Relaxed structures: TaNiSi2

Hydrostatic pressure was applied to TaNiSi2. The atoms and the lattice relaxed at each pressure.

TaNiSi2 (I4/mmm), unstable to distortion according to a learned potential, relaxed in r2SCAN (GPAW):
{"group": "I4/mmm", "cell": {"a": 3.642, "c": 8.069}, "sites": [["Ni", "2b", 0, 0, 0.5], ["Si", "4d", 0, 0.5, 0.25], ["Ta", "2a", 0, 0, 0]]}

TaNiSi2 (I4/mmm), at 2.5 GPa, relaxed in PBEsol (VASP):
{"group": "I4/mmm", "cell": {"a": 3.619, "c": 8.005}, "sites": [["Ni", "2b", 0, 0, 0.5], ["Si", "4d", 0, 0.5, 0.25], ["Ta", "2a", 0, 0, 0]]}

TaNiSi2 (I4/mmm), at 5 GPa, relaxed in PBEsol (VASP):
{"group": "I4/mmm", "cell": {"a": 3.604, "c": 7.975}, "sites": [["Ni", "2b", 0, 0, 0.5], ["Si", "4d", 0, 0.5, 0.25], ["Ta", "2a", 0, 0, 0]]}

TaNiSi2 (I4/mmm), at 7.5 GPa, relaxed in PBEsol (VASP):
{"group": "I4/mmm", "cell": {"a": 3.591, "c": 7.947}, "sites": [["Ni", "2b", 0, 0, 0.5], ["Si", "4d", 0, 0.5, 0.25], ["Ta", "2a", 0, 0, 0]]}

TaNiSi2 (I4/mmm), at 7.5 GPa, relaxed in r2SCAN (GPAW):
{"group": "I4/mmm", "cell": {"a": 3.598, "c": 7.979}, "sites": [["Ni", "2b", 0, 0, 0.5], ["Si", "4d", 0, 0.5, 0.25], ["Ta", "2a", 0, 0, 0]]}
